Relaxed structures: SrCu3Sn4O12

In SrCu3Sn4O12, every Sn atom was replaced by Si or Ge. Each began in the structure of SrCu3Sn4O12, and the atoms and the lattice relaxed within its symmetry.

SrCu3Sn4O12 (Im-3), spin-polarized, relaxed in r2SCAN (VASP):
{"group": "Im-3", "cell": {"a": 7.708}, "sites": [["Cu", "6b", 0, 0, 0.5], ["O", "24g", 0, 0.3096, 0.1726], ["Sn", "8c", 0.25, 0.25, 0.25], ["Sr", "2a", 0, 0, 0]]}

SrCu3Sn4O12 (Im-3), spin-polarized, relaxed in PBEsol (VASP):
{"group": "Im-3", "cell": {"a": 7.708}, "sites": [["Cu", "6b", 0, 0, 0.5], ["O", "24g", 0, 0.3099, 0.1708], ["Sn", "8c", 0.25, 0.25, 0.25], ["Sr", "2a", 0, 0, 0]]}

SrCu3Sn4O12 (Im-3), spin-polarized, relaxed in vdW-DF2 (VASP):
{"group": "Im-3", "cell": {"a": 7.946}, "sites": [["Cu", "6b", 0, 0, 0.5], ["O", "24g", 0, 0.3086, 0.171], ["Sn", "8c", 0.25, 0.25, 0.25], ["Sr", "2a", 0, 0, 0]]}

SrCu3Si4O12 (Im-3), spin-polarized, relaxed in PBEsol (VASP):
{"group": "Im-3", "cell": {"a": 6.997}, "sites": [["Cu", "6b", 0, 0, 0.5], ["O", "24g", 0, 0.2978, 0.1964], ["Si", "8c", 0.25, 0.25, 0.25], ["Sr", "2a", 0, 0, 0]]}

SrCu3Si4O12 (Im-3), spin-polarized, relaxed in vdW-DF2 (VASP):
{"group": "Im-3", "cell": {"a": 7.185}, "sites": [["Cu", "6b", 0, 0, 0.5], ["O", "24g", 0, 0.2966, 0.1969], ["Si", "8c", 0.25, 0.25, 0.25], ["Sr", "2a", 0, 0, 0]]}

SrCu3Ge4O12 (Im-3), spin-polarized, relaxed in PBEsol (VASP):
{"group": "Im-3", "cell": {"a": 7.278}, "sites": [["Cu", "6b", 0, 0, 0.5], ["Ge", "8c", 0.25, 0.25, 0.25], ["O", "24g", 0, 0.3041, 0.1853], ["Sr", "2a", 0, 0, 0]]}

SrCu3Ge4O12 (Im-3), spin-polarized, relaxed in vdW-DF2 (VASP):
{"group": "Im-3", "cell": {"a": 7.532}, "sites": [["Cu", "6b", 0, 0, 0.5], ["Ge", "8c", 0.25, 0.25, 0.25], ["O", "24g", 0, 0.3037, 0.1838], ["Sr", "2a", 0, 0, 0]]}

SrCu3Ge4O12 (Im-3), held on the lattice of SrCu3Sn4O12, spin-polarized, relaxed in r2SCAN (VASP):
{"group": "Im-3", "cell": {"a": 7.709}, "sites": [["Cu", "6b", 0, 0, 0.5], ["Ge", "8c", 0.25, 0.25, 0.25], ["O", "24g", 0, 0.3033, 0.185], ["Sr", "2a", 0, 0, 0]]}

SrCu3Ge4O12 (Im-3), held on the lattice of SrCu3Sn4O12, spin-polarized, relaxed in PBEsol (VASP):
{"group": "Im-3", "cell": {"a": 7.708}, "sites": [["Cu", "6b", 0, 0, 0.5], ["Ge", "8c", 0.25, 0.25, 0.25], ["O", "24g", 0, 0.3043, 0.1825], ["Sr", "2a", 0, 0, 0]]}

SrCu3Ge4O12 (Im-3), held on the lattice of SrCu3Sn4O12, spin-polarized, relaxed in vdW-DF2 (VASP):
{"group": "Im-3", "cell": {"a": 7.946}, "sites": [["Cu", "6b", 0, 0, 0.5], ["Ge", "8c", 0.25, 0.25, 0.25], ["O", "24g", 0, 0.3044, 0.1797], ["Sr", "2a", 0, 0, 0]]}
